Orthorhombic SrMgInAl2 from first principles

The starting structure is a calculated one from the Alexandria database (agm005004808).

Method
We optimised the atoms and lattice with plane-wave r2SCAN in our DFT code, keeping the symmetry. For comparison we relaxed it with PBEsol (our DFT code).

Computing times, on virtual CPUs of a shared AMD EPYC server
Method | k-points | One run
r2SCAN (our DFT code) | 9×9×9 | 80 s on 1 CPU
PBEsol (our DFT code) | 9×9×9 | 55 s on 1 CPU
TPSS (VASP) | 9×9×9 | not given
MS0 (VASP) | 9×9×9 | not given
HSE06 (our DFT code) | 7×7×7 | 64 s on 4 CPUs
HISS (our DFT code) | 7×7×7 | 61 s on 4 CPUs
One run is the wall time to compute the 5-atom cell from scratch, at fixed geometry with those k-points, plus any analysis of its bands, orbitals and charges, which differs between methods.

The plasma energy is the unscreened one, from the bands' slopes on the Fermi surface, which was sampled on a fine grid of its own, and not on the k-mesh. It is not the plasmon's energy, which is shifted by transitions between bands. Among metals that have been measured, Drude fits to optical data mostly come within 10% of such values for simple and noble metals. They are up to about 40% lower for transition metals and their compounds, and lower still for strongly correlated ones. The mean over directions is a root mean square. The resistivity is only the part that phonons cause in a perfect, ordered crystal, by the Boltzmann equation with harmonic phonons and no thermal expansion. In tests, half of 74 compounds measured 1.1 to 2 times r2SCAN's value, or 1.2 to 2.1 times PBEsol's, in part from their defects. A quarter measured more, carbides often several times as much, and a few about a third less than was computed. The mean over directions is the inverse of the mean conductivity, and is near a polycrystal's value.

Structure
{"space_group": "Imm2 (No. 44)", "abc_angstrom": [4.499, 4.569, 12.09], "angles": [90, 90, 90], "sites": [["Mg", "2b", 0.5, 0, 0.2414], ["Al", "2a", 0, 0, 0.6105], ["Al", "2b", 0, 0.5, 0.2403], ["Sr", "2a", 0, 0, 0.9988], ["In", "2a", 0, 0, 0.3858]]}

Properties
Property | Method and value
Formation energy (eV/atom) | r2SCAN gives −0.305, PBEsol gives −0.245
Volume per atom (Å³) | r2SCAN gives 24.86, PBEsol gives 24.29
Resistivity from phonons at 300 K (mean over directions), in μΩ cm | r2SCAN gives 15.4, PBEsol gives 17.5
Drude plasma energy (mean over directions), in eV | r2SCAN gives 4.19, PBEsol gives 4.14

It has no band gap in r2SCAN. It has none in HSE06 or HISS either.

Stability
At 0 K, r2SCAN finds no imaginary vibration in a supercell of 135 atoms.